Relaxed structures: ZrTiPd2Cu2In2

In ZrTiPd2Cu2In2, one Zr atom in 4 was replaced by Sc, Nb or Hf. All runs used one cell of 32 atoms, in which the atoms and the lattice relaxed.

ZrTiPd2Cu2In2 (P-4m2), relaxed in N12 (VASP):
{"group": "P-4m2", "cell": {"a": 4.512, "c": 6.405}, "sites": [["Cu", "2g", 0, 0.5, 0.7363], ["In", "1b", 0.5, 0.5, 0], ["In", "1d", 0, 0, 0.5], ["Pd", "2g", 0, 0.5, 0.2587], ["Ti", "1c", 0.5, 0.5, 0.5], ["Zr", "1a", 0, 0, 0]]}

ZrTiPd2Cu2In2 (P-4m2), relaxed in HSE06 (our DFT code):
{"group": "P-4m2", "cell": {"a": 4.524, "c": 6.439}, "sites": [["Cu", "2g", 0, 0.5, 0.7348], ["In", "1b", 0.5, 0.5, 0], ["In", "1d", 0, 0, 0.5], ["Pd", "2g", 0, 0.5, 0.2601], ["Ti", "1c", 0.5, 0.5, 0.5], ["Zr", "1a", 0, 0, 0]]}

Sc substituting for Zr in ZrTiPd2Cu2In2 (P-4m2), 1 in 4, relaxed in r2SCAN (our DFT code):
{"group": "I-4m2", "cell": {"a": 9.04, "c": 12.838}, "sites": [["Cu", "8i", 0, 0.2498, 0.3675], ["Cu", "8i", 0, 0.2504, 0.8675], ["In", "2c", 0, 0.5, 0.25], ["In", "2d", 0, 0.5, 0.75], ["In", "4e", 0, 0, 0.2491], ["In", "8g", 0.2492, 0.2492, 0], ["Pd", "8i", 0, 0.2493, 0.6303], ["Pd", "8i", 0, 0.2515, 0.1312], ["Sc", "2a", 0, 0, 0], ["Ti", "8h", 0.2499, 0.2501, 0.75], ["Zr", "2b", 0, 0, 0.5], ["Zr", "4f", 0, 0.5, 0.5001]]}

Sc substituting for Zr in ZrTiPd2Cu2In2 (P-4m2), 1 in 4, relaxed in PBEsol (our DFT code):
{"group": "I-4m2", "cell": {"a": 8.984, "c": 12.746}, "sites": [["Cu", "8i", 0, 0.2498, 0.3678], ["Cu", "8i", 0, 0.2502, 0.8679], ["In", "2c", 0, 0.5, 0.25], ["In", "2d", 0, 0.5, 0.75], ["In", "4e", 0, 0, 0.2491], ["In", "8g", 0.2492, 0.2492, 0], ["Pd", "8i", 0, 0.2494, 0.6299], ["Pd", "8i", 0, 0.2513, 0.1308], ["Sc", "2a", 0, 0, 0], ["Ti", "8h", 0.2499, 0.2501, 0.75], ["Zr", "2b", 0, 0, 0.5], ["Zr", "4f", 0, 0.5, 0.5001]]}

Sc substituting for Zr in ZrTiPd2Cu2In2 (P-4m2), 1 in 4, relaxed in N12 (VASP):
{"group": "I-4m2", "cell": {"a": 9.024, "c": 12.787}, "sites": [["Cu", "8i", 0, 0.2497, 0.3683], ["Cu", "8i", 0, 0.2499, 0.8685], ["In", "2c", 0, 0.5, 0.25], ["In", "2d", 0, 0.5, 0.75], ["In", "4e", 0, 0, 0.2492], ["In", "8g", 0.2491, 0.2491, 0], ["Pd", "8i", 0, 0.2495, 0.6292], ["Pd", "8i", 0, 0.2512, 0.1302], ["Sc", "2a", 0, 0, 0], ["Ti", "8h", 0.2499, 0.2501, 0.75], ["Zr", "2b", 0, 0, 0.5], ["Zr", "4f", 0, 0.5, 0.5]]}

Sc substituting for Zr in ZrTiPd2Cu2In2 (P-4m2), 1 in 4, relaxed in HSE06 (our DFT code):
{"group": "I-4m2", "cell": {"a": 9.053, "c": 12.855}, "sites": [["Cu", "8i", 0, 0.2501, 0.3675], ["Cu", "8i", 0, 0.2501, 0.8676], ["In", "2c", 0, 0.5, 0.25], ["In", "2d", 0, 0.5, 0.75], ["In", "4e", 0, 0, 0.2495], ["In", "8g", 0.2495, 0.2495, 0], ["Pd", "8i", 0, 0.2495, 0.63], ["Pd", "8i", 0, 0.2517, 0.1312], ["Sc", "2a", 0, 0, 0], ["Ti", "8h", 0.2499, 0.2501, 0.75], ["Zr", "2b", 0, 0, 0.5], ["Zr", "4f", 0, 0.5, 0.5]]}

Nb substituting for Zr in ZrTiPd2Cu2In2 (P-4m2), 1 in 4, relaxed in r2SCAN (our DFT code):
{"group": "I-4m2", "cell": {"a": 9.008, "c": 12.849}, "sites": [["Cu", "8i", 0, 0.2457, 0.8703], ["Cu", "8i", 0, 0.2494, 0.3676], ["In", "2c", 0, 0.5, 0.25], ["In", "2d", 0, 0.5, 0.75], ["In", "4e", 0, 0, 0.2496], ["In", "8g", 0.2496, 0.2496, 0], ["Nb", "2a", 0, 0, 0], ["Pd", "8i", 0, 0.2465, 0.1279], ["Pd", "8i", 0, 0.25, 0.6304], ["Ti", "8h", 0.25, 0.25, 0.25], ["Zr", "2b", 0, 0, 0.5], ["Zr", "4f", 0, 0.5, 0.0001]]}

Nb substituting for Zr in ZrTiPd2Cu2In2 (P-4m2), 1 in 4, relaxed in PBEsol (our DFT code):
{"group": "I-4m2", "cell": {"a": 8.948, "c": 12.771}, "sites": [["Cu", "8i", 0, 0.2463, 0.8702], ["Cu", "8i", 0, 0.2493, 0.3679], ["In", "2c", 0, 0.5, 0.25], ["In", "2d", 0, 0.5, 0.75], ["In", "4e", 0, 0, 0.2496], ["In", "8g", 0.2495, 0.2495, 0], ["Nb", "2a", 0, 0, 0], ["Pd", "8i", 0, 0.2467, 0.1277], ["Pd", "8i", 0, 0.25, 0.63], ["Ti", "8h", 0.2499, 0.2501, 0.25], ["Zr", "2b", 0, 0, 0.5], ["Zr", "4f", 0, 0.5, 0.0002]]}

Nb substituting for Zr in ZrTiPd2Cu2In2 (P-4m2), 1 in 4, relaxed in N12 (VASP):
{"group": "I-4m2", "cell": {"a": 9.0, "c": 12.778}, "sites": [["Cu", "8i", 0, 0.246, 0.8713], ["Cu", "8i", 0, 0.2495, 0.3682], ["In", "2c", 0, 0.5, 0.25], ["In", "2d", 0, 0.5, 0.75], ["In", "4e", 0, 0, 0.2495], ["In", "8g", 0.2499, 0.2499, 0], ["Nb", "2a", 0, 0, 0], ["Pd", "8i", 0, 0.2468, 0.127], ["Pd", "8i", 0, 0.2502, 0.6296], ["Ti", "8h", 0.2498, 0.2502, 0.75], ["Zr", "2b", 0, 0, 0.5], ["Zr", "4f", 0, 0.5, 0.0001]]}

Nb substituting for Zr in ZrTiPd2Cu2In2 (P-4m2), 1 in 4, relaxed in HSE06 (our DFT code):
{"group": "I-4m2", "cell": {"a": 9.019, "c": 12.848}, "sites": [["Cu", "8i", 0, 0.246, 0.8701], ["Cu", "8i", 0, 0.2494, 0.3675], ["In", "2c", 0, 0.5, 0.25], ["In", "2d", 0, 0.5, 0.75], ["In", "4e", 0, 0, 0.2495], ["In", "8g", 0.2496, 0.2496, 0], ["Nb", "2a", 0, 0, 0], ["Pd", "8i", 0, 0.2464, 0.1274], ["Pd", "8i", 0, 0.2501, 0.6303], ["Ti", "8h", 0.2498, 0.2502, 0.75], ["Zr", "2b", 0, 0, 0.5], ["Zr", "4f", 0, 0.5, 0.5]]}

Hf substituting for Zr in ZrTiPd2Cu2In2 (P-4m2), 1 in 4, relaxed in r2SCAN (our DFT code):
{"group": "I-4m2", "cell": {"a": 9.027, "c": 12.869}, "sites": [["Cu", "8i", 0, 0.2478, 0.8688], ["Cu", "8i", 0, 0.2503, 0.3673], ["Hf", "2a", 0, 0, 0], ["In", "2c", 0, 0.5, 0.25], ["In", "2d", 0, 0.5, 0.75], ["In", "4e", 0, 0, 0.2504], ["In", "8g", 0.2497, 0.2497, 0.5], ["Pd", "8i", 0, 0.2481, 0.1292], ["Pd", "8i", 0, 0.2501, 0.6304], ["Ti", "8h", 0.2498, 0.2502, 0.75], ["Zr", "2b", 0, 0, 0.5], ["Zr", "4f", 0, 0.5, 0.5]]}

Hf substituting for Zr in ZrTiPd2Cu2In2 (P-4m2), 1 in 4, relaxed in PBEsol (our DFT code):
{"group": "I-4m2", "cell": {"a": 8.972, "c": 12.78}, "sites": [["Cu", "8i", 0, 0.2481, 0.8689], ["Cu", "8i", 0, 0.2503, 0.3676], ["Hf", "2a", 0, 0, 0], ["In", "2c", 0, 0.5, 0.25], ["In", "2d", 0, 0.5, 0.75], ["In", "4e", 0, 0, 0.2504], ["In", "8g", 0.2496, 0.2496, 0.5], ["Pd", "8i", 0, 0.2483, 0.129], ["Pd", "8i", 0, 0.2502, 0.63], ["Ti", "8h", 0.2499, 0.2501, 0.75], ["Zr", "2b", 0, 0, 0.5], ["Zr", "4f", 0, 0.5, 0.5]]}

Hf substituting for Zr in ZrTiPd2Cu2In2 (P-4m2), 1 in 4, relaxed in N12 (VASP):
{"group": "I-4m2", "cell": {"a": 9.02, "c": 12.793}, "sites": [["Cu", "8i", 0, 0.2478, 0.87], ["Cu", "8i", 0, 0.2503, 0.3679], ["Hf", "2a", 0, 0, 0], ["In", "2c", 0, 0.5, 0.25], ["In", "2d", 0, 0.5, 0.75], ["In", "4e", 0, 0, 0.2503], ["In", "8g", 0.2494, 0.2494, 0.5], ["Pd", "8i", 0, 0.2478, 0.1279], ["Pd", "8i", 0, 0.2502, 0.6295], ["Ti", "8h", 0.2497, 0.2503, 0.75], ["Zr", "2b", 0, 0, 0.5], ["Zr", "4f", 0, 0.5, 0]]}

Hf substituting for Zr in ZrTiPd2Cu2In2 (P-4m2), 1 in 4, relaxed in HSE06 (our DFT code):
{"group": "I-4m2", "cell": {"a": 9.045, "c": 12.866}, "sites": [["Cu", "8i", 0, 0.2486, 0.8683], ["Cu", "8i", 0, 0.2503, 0.3673], ["Hf", "2a", 0, 0, 0], ["In", "2c", 0, 0.5, 0.25], ["In", "2d", 0, 0.5, 0.75], ["In", "4e", 0, 0, 0.2504], ["In", "8g", 0.2497, 0.2497, 0.5], ["Pd", "8i", 0, 0.2486, 0.1292], ["Pd", "8i", 0, 0.2501, 0.6301], ["Ti", "8h", 0.2499, 0.2501, 0.75], ["Zr", "2b", 0, 0, 0.5], ["Zr", "4f", 0, 0.5, 0.5]]}
